Computed properties of RuNiCu5Al (Pmm2)

The starting structure is that of Cu3Al (Pmmn), with 1/2 of the Al replaced by Ni and 1/6 of the Cu replaced by Ru in one ordered arrangement.

r2SCAN: meta-GGA DFT (VASP), gave the structure
SevenNet-l3i5: machine-learned potential, relaxed for itself

Computing times, on virtual CPUs of a shared Intel Xeon server
Method | k-points | One run
r2SCAN (VASP) | 10×8×9 | 3.2 min on 8 CPUs
LAK (VASP) | 10×8×9 | 8.3 min on 4 CPUs
SevenNet-l3i5 | n/a | under 1 s on 1 CPU
One run is the wall time to compute the 8-atom cell from scratch, at fixed geometry with those k-points, plus any analysis of its bands, orbitals and charges, which differs between methods.

The properties listed below are for a state with no moment on Ni. Optical values are for the mean permittivity over polarisations, from direct transitions, broadened by 0.1 eV or more, and lack excitons, local fields and phonons. They have a k-mesh of their own (14×12×14), which can leave them a few per cent off. Free electrons have Gaussian fillings of 0.2 eV here, and an assumed damping of 0.1 eV. In tests on known metals, the reflectance of orange or red light was typically 5 points off, but up to 30 in coloured ones such as copper and gold. In tests on known crystals, the index and extinction at 193 nm were typically 0.1 off, and at times 0.6. The density of states is a broadened average over interpolated bands, and can be 20% or more from the value at the Fermi level itself.

The crystal is orthorhombic (Pmm2). Its primitive cell in extended XYZ format, in Å:
8
Lattice="4.1641 0 0 0 5.1609 0 0 0 4.4464" pbc="T T T"
Al 2.082 2.58 1.485
Ni 0 0 2.968
Cu 2.082 0 1.517
Cu 0 1.239 0.716
Cu 0 3.922 0.716
Cu 2.082 1.24 3.725
Cu 2.082 3.921 3.725
Ru 0 2.58 2.934

Formation energy (eV/atom): r2SCAN gives −0.006, SevenNet-l3i5 gives −0.038
Volume per atom (Å³): r2SCAN gives 11.94, SevenNet-l3i5 gives 12.37
Reflectance at 589 nm (%): r2SCAN gives 61.1
Refractive index at 589 nm: r2SCAN gives 3.21
Extinction coefficient at 193 nm: r2SCAN gives 1.97
Bulk modulus (GPa): SevenNet-l3i5 gives 168
Density of states at E_F (states/eV per atom): r2SCAN gives 0.73

It has no band gap in r2SCAN, and the states at the Fermi level are mainly Ru d, Ni d and Cu d.

At 0 K, SevenNet-l3i5 finds no imaginary vibration in a supercell of 64 atoms.